Relaxed structures: In4Ga2PAs5

One point defect at a time was put into In4Ga2PAs5: As vacancy (site 5 of 5); In vacancy (site 1 of 4). The perfect cell has 24 atoms. Its lattice was held, and the atoms relaxed.

In4Ga2PAs5 (Pmm2), relaxed in PBEsol (our DFT code):
{"group": "Pmm2", "cell": {"a": 4.167, "b": 4.179, "c": 17.784}, "sites": [["As", "1b", 0, 0.5, 0.4938], ["As", "1b", 0, 0.5, 0.8477], ["As", "1c", 0.5, 0, 0.3169], ["As", "1c", 0.5, 0, 0.6705], ["As", "1c", 0.5, 0, 0.9994], ["Ga", "1d", 0.5, 0.5, 0.2414], ["Ga", "1d", 0.5, 0.5, 0.9238], ["In", "1a", 0, 0, 0.0883], ["In", "1a", 0, 0, 0.4058], ["In", "1a", 0, 0, 0.759], ["In", "1d", 0.5, 0.5, 0.5824], ["P", "1b", 0, 0.5, 0.171]]}

In4Ga2PAs5 (Pmm2), relaxed in SG4 (VASP):
{"group": "Pmm2", "cell": {"a": 4.162, "b": 4.176, "c": 17.759}, "sites": [["As", "1a", 0, 0, 0.3164], ["As", "1a", 0, 0, 0.6706], ["As", "1a", 0, 0, 0.9994], ["As", "1d", 0.5, 0.5, 0.4937], ["As", "1d", 0.5, 0.5, 0.848], ["Ga", "1b", 0, 0.5, 0.2411], ["Ga", "1b", 0, 0.5, 0.924], ["In", "1b", 0, 0.5, 0.5824], ["In", "1c", 0.5, 0, 0.0885], ["In", "1c", 0.5, 0, 0.4055], ["In", "1c", 0.5, 0, 0.7592], ["P", "1d", 0.5, 0.5, 0.1711]]}

A neutral As vacancy (site 5 of 5) in In4Ga2PAs5 (Pmm2), 24-atom cell, spin-polarized, relaxed in PBEsol (our DFT code):
23
Lattice="4.1793 -4.1672 0 -4.1793 -4.1672 0 0 4.1672 -17.7837" pbc="T T T"
Ga -2.084 -0.088 -16.462
Ga 2.077 -0.088 -16.462
As -2.117 -2.152 -15.07
As 2.11 -2.152 -15.07
In -0.003 -2.08 -13.493
In -0.003 2.093 -13.408
As -0.003 -4.104 -11.832
As -0.003 -0.015 -11.844
In -2.086 0.079 -10.223
In 2.079 0.079 -10.223
As -2.4 -1.983 -8.575
As 2.393 -1.983 -8.575
In -0.003 -1.597 -7.705
In -0.003 -5.472 -6.385
As -0.003 0.153 -5.776
Ga -2.114 -4.441 -4.511
Ga 2.107 -4.441 -4.511
P -2.049 -2.335 -3.21
P 2.042 -2.335 -3.21
In -0.003 -6.42 -1.731
In -0.003 -2.212 -1.643
As -0.003 -4.323 -0.074
As -0.003 -0.109 -0.053

A neutral In vacancy (site 1 of 4) in In4Ga2PAs5 (Pmm2), 24-atom cell, relaxed in PBEsol (our DFT code):
23
Lattice="4.1793 -4.1672 0 -4.1793 -4.1672 0 0 4.1672 -17.7837" pbc="T T T"
As 0 -4.123 -17.621
As 0 -0.044 -17.621
Ga -2.09 0 -16.204
Ga 2.09 0 -16.204
As -2.329 -2.084 -14.822
As 2.329 -2.084 -14.822
In 0 -2.084 -13.407
As 0 -4.514 -12.232
As 0 0.347 -12.232
In -2.09 0 -10.591
In 2.09 0 -10.591
As -2.048 -2.084 -8.929
As 2.048 -2.084 -8.929
In 0 -6.251 -7.365
In 0 -2.084 -7.273
As 0 -4.193 -5.677
As 0 0.026 -5.677
Ga -2.09 -4.167 -4.29
Ga 2.09 -4.167 -4.29
P -2.07 -2.084 -2.988
P 2.07 -2.084 -2.988
In 0 -6.251 -1.51
In 0 -2.084 -1.427

A neutral In vacancy (site 1 of 4) in In4Ga2PAs5 (Pmm2), 24-atom cell, relaxed in SG4 (VASP):
23
Lattice="4.176 -4.1624 0 -4.176 -4.1624 0 0 4.1624 -17.7592" pbc="T T T"
As 0 -4.111 -17.572
As 0 -0.051 -17.572
Ga -2.088 0 -16.154
Ga 2.088 0 -16.154
As -2.355 -2.081 -14.764
As 2.355 -2.081 -14.764
In 0 -2.081 -13.369
As 0 -4.569 -12.268
As 0 0.406 -12.268
In -2.088 0 -10.61
In 2.088 0 -10.61
As -2.039 -2.081 -8.941
As 2.039 -2.081 -8.941
In 0 -6.244 -7.375
In 0 -2.081 -7.263
As 0 -4.194 -5.67
As 0 0.032 -5.67
Ga -2.088 -4.162 -4.279
Ga 2.088 -4.162 -4.279
P -2.064 -2.081 -2.979
P 2.064 -2.081 -2.979
In 0 -6.244 -1.506
In 0 -2.081 -1.406
